Relaxed structures: GeSiO4

One point defect at a time was put into GeSiO4: Si vacancy; Ge-on-Si antisite. The perfect cell has 48 atoms. Its lattice was held, and the atoms relaxed.

A neutral Si vacancy in GeSiO4 (Cmmm), 48-atom cell, spin-polarized, relaxed in PBEsol (VASP):
{"group": "Fmmm", "cell": {"a": 11.14, "b": 12.124, "c": 12.258}, "sites": [["Ge", "16n", 0.1244, 0, 0.2498], ["Ge", "16o", 0.1231, 0.2475, 0], ["O", "8h", 0, 0.1462, 0.5], ["O", "8h", 0, 0.1493, 0], ["O", "16k", 0.25, 0.1028, 0.25], ["O", "16m", 0, 0.1018, 0.2485], ["O", "16n", 0.1228, 0, 0.4064], ["O", "16n", 0.1423, 0, 0.0988], ["O", "16o", 0.2479, 0.1492, 0.5], ["O", "32p", 0.1252, 0.2497, 0.3425], ["Si", "4b", 0, 0, 0.5], ["Si", "8c", 0, 0.25, 0.25], ["Si", "8f", 0.25, 0.25, 0.25], ["Si", "8g", 0.2489, 0, 0.5]]}

A neutral Ge-on-Si antisite in GeSiO4 (Cmmm), 48-atom cell, relaxed in PBEsol (VASP):
{"group": "Fmmm", "cell": {"a": 11.14, "b": 12.124, "c": 12.258}, "sites": [["Ge", "4a", 0, 0, 0], ["Ge", "16n", 0.1255, 0, 0.2509], ["Ge", "16o", 0.1255, 0.2478, 0.5], ["O", "8h", 0, 0.1466, 0.5], ["O", "8h", 0, 0.1538, 0], ["O", "16k", 0.25, 0.102, 0.25], ["O", "16m", 0, 0.1013, 0.2486], ["O", "16n", 0.1243, 0, 0.407], ["O", "16n", 0.1316, 0, 0.0954], ["O", "16o", 0.2497, 0.1485, 0], ["O", "32p", 0.125, 0.2492, 0.3429], ["Si", "4b", 0, 0, 0.5], ["Si", "8c", 0, 0.25, 0.25], ["Si", "8f", 0.25, 0.25, 0.25], ["Si", "8g", 0.2479, 0, 0.5]]}
